Crystal record: BaVGe3O9 (P-6c2)

The starting structure is that of BaSnGe3O9 (P-6c2), with Sn replaced by V.

Method
VASP relaxed the atoms and the lattice in PBE+U, with PBE PAW potentials (O, V_pv, Ge_d, Ba_sv_GW), a 520 eV cutoff, Gaussian smearing of 0.05 eV, U = 3.25 eV on V d and 4×4×2 k-points along the computed cell's own vectors. r2SCAN was run once at that geometry, with no U, from the same starting spins. The spins are collinear and spin–orbit coupling is left out, so no moment has an orbital part. An atom's moment is the part within a sphere round it, so the atoms' moments needn't add up to the cell's. In a test, such moments on V to Ni lay typically 0.2 to 0.4 μB from measured ordered moments. In a test, a search of spin orders like the one below ended with antiparallel spins for three in four known antiferromagnets, and with parallel ones for seven in eight ferromagnets.

Computing times, on virtual CPUs of a shared Intel Xeon server
Method | k-points | Work | Runs | Total CPU time
PBE+U (VASP) | 4×4×2 | 1 cell of 28 atoms, relaxed | 5 | 2 h
r2SCAN (VASP) | 4×4×2 | 1 cell of 28 atoms, fixed geometry | 1 | 53 min
A total includes any relaxation, mostly from another method's geometry, and further runs for band edges, spin states, other properties or references, whose cells and meshes can differ.

The PBE+U formation energy is against the pure elements, each relaxed by the same method but with no U on V. It includes the fitted corrections of Wang et al. (2021) that the Materials Project uses: −0.687 eV for each O and −1.700 eV for each V. In a test on known compounds, such values lay typically 0.05 eV per atom from measured enthalpies, and over 0.18 in one case of ten. It doesn't show whether the crystal is stable against other compounds.

Structure
The crystal is hexagonal (P-6c2). Its 28-atom cell in fractional coordinates:
a, b, c = 6.88, 6.88, 10.225 Å; α, β, γ = 90°, 90°, 120°
O 0.9438 0.5373 0.25
O 0.5935 0.0562 0.25
O 0.4627 0.4065 0.25
O 0.4627 0.0562 0.75
O 0.5935 0.5373 0.75
O 0.9438 0.4065 0.75
O 0.752 0.7734 0.105
O 0.0214 0.248 0.395
O 0.2266 0.9786 0.395
O 0.2266 0.9786 0.105
O 0.0214 0.248 0.105
O 0.2266 0.248 0.895
O 0.0214 0.7734 0.895
O 0.752 0.9786 0.895
O 0.0214 0.7734 0.605
O 0.752 0.9786 0.605
O 0.752 0.7734 0.395
O 0.2266 0.248 0.605
V 0 0 0
V 0 0 0.5
Ge 0.7484 0.6354 0.25
Ge 0.887 0.2516 0.25
Ge 0.3646 0.113 0.25
Ge 0.3646 0.2516 0.75
Ge 0.887 0.6354 0.75
Ge 0.7484 0.113 0.75
Ba 0.3333 0.6667 0
Ba 0.3333 0.6667 0.5

Spin moments in μB, in the same order of atoms:
PBE+U: 0.00 0.00 0.00 0.00 0.00 0.00 −0.01 0.01 0.01 −0.01 −0.01 −0.01 −0.01 −0.01 0.01 0.01 0.01 0.01 1.00 −1.00 0.00 0.00 0.00 0.00 0.00 0.00 0.00 0.00
r2SCAN: 0.00 0.00 0.00 0.00 0.00 0.00 −0.01 0.01 0.01 −0.01 −0.01 −0.01 −0.01 −0.01 0.01 0.01 0.01 0.01 0.98 −0.98 0.00 0.00 0.00 0.00 0.00 0.00 0.00 0.00

Results
Net spin moment of the 28-atom cell: PBE+U gives 0.00 μB, r2SCAN gives 0.00 μB
Formation energy: PBE+U gives −2.418 eV/atom
Volume: PBE+U gives 14.97 Å³ per atom

In PBE+U the state given has antiparallel spins that cancel, and a gap at the computed k-points. Its spins started with sizes of 3 μB on V. The crystal was first relaxed from a start with parallel spins, and one other pattern of signs was then tried at that geometry. That lay 5 meV per atom of V below the first state, so it was relaxed in its turn and is the one given. The first had parallel spins, with a net moment of 2.00 μB for this cell. So small a difference leaves the true order open. The relaxation kept the symmetry of the atoms and their starting spins. Any distortions of under 0.02 Å were then averaged out.